Monoclinic CdN6 from first principles

This crystal was derived from ZnN6 (C2) by replacing Zn by Cd.

Structure relaxed by r2SCAN in our DFT code. Relaxed separately: the hybrid HSE06 (our DFT code) and PBEsol (our DFT code).

Computing times, on virtual CPUs of a shared AMD EPYC server
Method | k-points | One run
r2SCAN (our DFT code) | 5×5×4 | 80 s on 1 CPU
r2SCAN (VASP) | 5×5×4 | not given
PBEsol (our DFT code) | 5×5×4 | 40 s on 1 CPU
LAK (VASP) | 5×5×4 | not given
MGGAC (VASP) | 5×5×4 | not given
HSE06 (our DFT code) | 5×5×4 | 77 s on 4 CPUs
SCAN0 (VASP) | 3×3×2 | not given
One run is the wall time to compute the 14-atom cell from scratch, at fixed geometry with those k-points, plus any analysis of its bands, orbitals and charges, which differs between methods.

An atom moved by 1.0 Å as the cell relaxed, so its bonds may not be those that it was built with. The cell's proportions changed by 73% as it relaxed.

The crystal is monoclinic, C2 (No. 5), with a = 13.944 Å, b = 5.420 Å, c = 5.434 Å, β = 102.6°. Its sites are N 2a (0, 0.374, 0), 2a (0, 0.586, 0), 2a (0, 0.807, 0), 2b (0, 0.155, 1/2), 4c (0.0847, 0.158, 0.586), 4c (0.3111, 0.212, 0.632), 4c (0.2912, 0.212, 0.416), 4c (0.2728, 0.213, 0.190); Cd 4c (0.3584, 0.510, 0.013). Cd has 4 N at 2.21 to 2.33 Å.

At 0 K, r2SCAN finds no imaginary vibration at the zone centre, though PBEsol finds it unstable against strain. In r2SCAN it is unstable against its elements.

Property | r2SCAN | HSE06 | PBEsol
Band gap (eV) | 2.67 | 4.14 | 2.46
Formation energy (eV/atom) | 0.465 | 0.570 | 0.406
Volume per atom (Å³) | 14.32 | 15.67 | 14.68
Mean static permittivity | n/a | n/a | 8.0
Harmonic-mean electron mass (m_e) | 0.794 | n/a | 0.865
Harmonic-mean hole mass (m_e) | 2.36 | n/a | n/a

In r2SCAN the gap is indirect; the valence edge is mainly N p; the conduction edge is mainly N p and Cd s. In VASP, r2SCAN gives a formation energy of 0.422 eV/atom.